Ta3V2N5 (Amm2)

This crystal was modelled from Ta3Nb2N5 (Amm2; itself made from TaN by substitution) by replacing Nb by V.

Method
Our DFT code relaxed the cell in r2SCAN, with our DFT code's soft PAW datasets, plane waves to 500 eV, Gaussian smearing of 0.1 eV. A copy was also relaxed with the machine-learned potential MACE-MPA-0 and LDA (our DFT code).

Computing times, on virtual CPUs of a shared Intel Xeon (Granite Rapids) server
Method | k-points | One run
r2SCAN (our DFT code) | 10×10×10 | 2.5 min on 4 CPUs
r2SCAN (VASP) | 10×10×10 | not given
LDA (our DFT code) | 10×10×10 | 72 s on 1 CPU
MACE-MPA-0 | n/a | under 1 s on 1 CPU
One run is the wall time to compute the 10-atom cell from scratch, at fixed geometry with those k-points, plus any analysis of its bands, orbitals and charges, which differs between methods.

The density of states is a broadened average over interpolated bands, and can be 20% or more from the value at the Fermi level itself.

Structure
{"space_group": "Amm2 (No. 38)", "abc_angstrom": [2.8, 2.877, 24.677], "angles": [90, 90, 90], "sites": [["N", "2a", 0, 0, 0.467], ["N", "2a", 0, 0, 0.8638], ["N", "2a", 0, 0, 0.2672], ["N", "2a", 0, 0, 0.6659], ["N", "2a", 0, 0, 0.0694], ["V", "2b", 0.5, 0, 0.7985], ["V", "2b", 0.5, 0, 0.6006], ["Ta", "2b", 0.5, 0, 0.0027], ["Ta", "2b", 0.5, 0, 0.3978], ["Ta", "2b", 0.5, 0, 0.2005]]}

Stability
At 0 K, MACE-MPA-0 finds no imaginary vibration in a supercell of 40 atoms.

Properties
Formation energy (eV/atom): r2SCAN gives −1.289, MACE-MPA-0 gives −0.982, LDA gives −1.499
Volume per atom (Å³): r2SCAN gives 9.94, MACE-MPA-0 gives 10.13, LDA gives 9.59
Bulk modulus (GPa): MACE-MPA-0 gives 327
Density of states at E_F (states/eV per atom): r2SCAN gives 0.07, LDA gives 0.12

It has no band gap in r2SCAN, and the states at the Fermi level are mainly V d and Ta d.